Relaxed structures: TiCoSi

In TiCoSi, a fraction x of the Co atoms was replaced by Ni. Every composition used one cell of 12 atoms with 4 of these sites, and the atoms and the lattice relaxed.

Ti4Co3NiSi4 (Pm), relaxed in PBEsol (VASP):
{"group": "Pm", "cell": {"a": 6.072, "b": 3.654, "c": 6.856, "beta": 90.38}, "sites": [["Co", "1a", 0.1448, 0, 0.4348], ["Co", "1b", 0.3585, 0.5, 0.9367], ["Co", "1b", 0.8562, 0.5, 0.5631], ["Ni", "1a", 0.6466, 0, 0.0641], ["Si", "1a", 0.2711, 0, 0.1149], ["Si", "1a", 0.771, 0, 0.3874], ["Si", "1b", 0.2261, 0.5, 0.6166], ["Si", "1b", 0.7299, 0.5, 0.8805], ["Ti", "1a", 0.018, 0, 0.8096], ["Ti", "1a", 0.5148, 0, 0.6871], ["Ti", "1b", 0.4786, 0.5, 0.3151], ["Ti", "1b", 0.9845, 0.5, 0.1902]]}

Ti2CoNiSi2 (Pmc21), relaxed in PBEsol (VASP):
{"group": "Pmc2_1", "cell": {"a": 3.632, "b": 6.905, "c": 6.084}, "sites": [["Co", "2b", 0.5, 0.1893, 0.8595], ["Ni", "2a", 0, 0.3133, 0.1456], ["Si", "2a", 0, 0.3651, 0.7691], ["Si", "2b", 0.5, 0.1273, 0.2293], ["Ti", "2a", 0, 0.0649, 0.5188], ["Ti", "2b", 0.5, 0.4334, 0.4777]]}

Ti4CoNi3Si4 (Pm), relaxed in r2SCAN (VASP):
{"group": "Pm", "cell": {"a": 6.128, "b": 3.642, "c": 6.951, "beta": 90.29}, "sites": [["Co", "1a", 0.1395, 0, 0.4383], ["Ni", "1a", 0.6421, 0, 0.0611], ["Ni", "1b", 0.3572, 0.5, 0.9378], ["Ni", "1b", 0.8562, 0.5, 0.5626], ["Si", "1a", 0.2692, 0, 0.1221], ["Si", "1a", 0.77, 0, 0.38], ["Si", "1b", 0.2301, 0.5, 0.6158], ["Si", "1b", 0.7323, 0.5, 0.8809], ["Ti", "1a", 0.0222, 0, 0.8156], ["Ti", "1a", 0.5205, 0, 0.6805], ["Ti", "1b", 0.4777, 0.5, 0.3192], ["Ti", "1b", 0.9831, 0.5, 0.1862]]}

Ti4CoNi3Si4 (Pm), relaxed in PBEsol (VASP):
{"group": "Pm", "cell": {"a": 6.089, "b": 3.625, "c": 6.936, "beta": 90.28}, "sites": [["Co", "1a", 0.1407, 0, 0.4389], ["Ni", "1a", 0.6425, 0, 0.0605], ["Ni", "1b", 0.3568, 0.5, 0.9384], ["Ni", "1b", 0.8556, 0.5, 0.5619], ["Si", "1a", 0.2682, 0, 0.1231], ["Si", "1a", 0.7694, 0, 0.3789], ["Si", "1b", 0.2309, 0.5, 0.6172], ["Si", "1b", 0.733, 0.5, 0.8797], ["Ti", "1a", 0.0232, 0, 0.8161], ["Ti", "1a", 0.5216, 0, 0.6801], ["Ti", "1b", 0.4765, 0.5, 0.3199], ["Ti", "1b", 0.9816, 0.5, 0.1853]]}

TiNiSi (Pnma), relaxed in r2SCAN (VASP):
{"group": "Pnma", "cell": {"a": 6.131, "b": 3.644, "c": 6.97}, "sites": [["Ni", "4c", 0.1402, 0.25, 0.4395], ["Si", "4c", 0.2333, 0.75, 0.6212], ["Ti", "4c", 0.0218, 0.25, 0.8184]]}
